Relaxed structures: GaAs

A uniaxial stress strained GaAs along [110]. Positive strain is tensile. The atoms and the rest of the lattice relaxed, so that the only stress is the imposed one.

GaAs (F-43m), +1% uniaxial strain along [110], relaxed in PBE (GPAW):
{"group": "Imm2", "cell": {"a": 4.077, "b": 4.119, "c": 5.744}, "sites": [["As", "2a", 0, 0, 0.9993], ["Ga", "2b", 0, 0.5, 0.7507]]}

GaAs (F-43m), +2% uniaxial strain along [110], relaxed in PBE (GPAW):
{"group": "Imm2", "cell": {"a": 4.077, "b": 4.16, "c": 5.719}, "sites": [["As", "2a", 0, 0, 0.0013], ["Ga", "2b", 0, 0.5, 0.2487]]}

GaAs (F-43m), +3% uniaxial strain along [110], relaxed in PBE (GPAW):
{"group": "Imm2", "cell": {"a": 4.077, "b": 4.201, "c": 5.694}, "sites": [["As", "2a", 0, 0, 0.9981], ["Ga", "2b", 0, 0.5, 0.7519]]}

GaAs (F-43m), +3% uniaxial strain along [110], other dimensions held, relaxed in PBE (GPAW):
{"group": "Imm2", "cell": {"a": 4.079, "b": 4.201, "c": 5.768}, "sites": [["As", "2a", 0, 0, 0.9982], ["Ga", "2b", 0, 0.5, 0.7518]]}
